Relaxed structures: UPt5

In UPt5, a fraction x of the Pt atoms was replaced by Ni. Every composition used one cell of 6 atoms with 5 of these sites, and the atoms and the lattice relaxed.

UPt5 (F-43m), spin-polarized, relaxed in rVV10 (our DFT code) (doubtful):
{"group": "F-43m", "cell": {"a": 7.562}, "sites": [["Pt", "4c", 0.25, 0.25, 0.25], ["Pt", "16e", 0.1247, 0.1247, 0.6247], ["U", "4a", 0, 0, 0]]}

UNiPt4 (F-43m), unstable to distortion according to a learned potential, relaxed in rVV10 (our DFT code):
{"group": "F-43m", "cell": {"a": 7.515}, "sites": [["Ni", "4c", 0.25, 0.25, 0.25], ["Pt", "16e", 0.1245, 0.1245, 0.6245], ["U", "4a", 0, 0, 0]]}

UNiPt4 (F-43m), unstable to distortion according to a learned potential, relaxed in r2SCAN (our DFT code):
{"group": "F-43m", "cell": {"a": 7.393}, "sites": [["Ni", "4c", 0.25, 0.25, 0.25], ["Pt", "16e", 0.1244, 0.1244, 0.6244], ["U", "4a", 0, 0, 0]]}

UNi3Pt2 (Imm2), relaxed in rVV10 (our DFT code):
{"group": "Imm2", "cell": {"a": 4.938, "b": 5.316, "c": 7.084}, "sites": [["Ni", "2b", 0, 0.5, 0.2422], ["Ni", "4c", 0.2498, 0.5, 0.878], ["Pt", "4d", 0, 0.2483, 0.6253], ["U", "2a", 0, 0, 0.0011]]}

UNi3Pt2 (Imm2), relaxed in r2SCAN (our DFT code):
{"group": "Imm2", "cell": {"a": 4.85, "b": 5.237, "c": 6.962}, "sites": [["Ni", "2b", 0, 0.5, 0.2429], ["Ni", "4c", 0.2497, 0, 0.3777], ["Pt", "4d", 0, 0.2482, 0.6252], ["U", "2a", 0, 0, 0.0013]]}

UNi4Pt (R3m), relaxed in rVV10 (our DFT code):
{"group": "R3m", "cell": {"a": 4.901, "c": 12.466}, "sites": [["Ni", "3a", 0, 0, 0.2412], ["Ni", "9b", 0.0016, 0.5008, 0.1267], ["Pt", "3a", 0, 0, 0.6251], ["U", "3a", 0, 0, 0.0036]]}

UNi4Pt (R3m), relaxed in r2SCAN (our DFT code):
{"group": "R3m", "cell": {"a": 4.815, "c": 12.269}, "sites": [["Ni", "3a", 0, 0, 0.2387], ["Ni", "9b", 0.0018, 0.5009, 0.127], ["Pt", "3a", 0, 0, 0.6254], ["U", "3a", 0, 0, 0.0049]]}

UNi5 (F-43m), relaxed in PBEsol (VASP):
{"group": "F-43m", "cell": {"a": 6.666}, "sites": [["Ni", "4c", 0.25, 0.25, 0.25], ["Ni", "16e", 0.1242, 0.1242, 0.6242], ["U", "4a", 0, 0, 0]]}

UNi5 (F-43m), relaxed in rVV10 (our DFT code):
{"group": "F-43m", "cell": {"a": 6.819}, "sites": [["Ni", "4c", 0.25, 0.25, 0.25], ["Ni", "16e", 0.1241, 0.1241, 0.6241], ["U", "4a", 0, 0, 0]]}
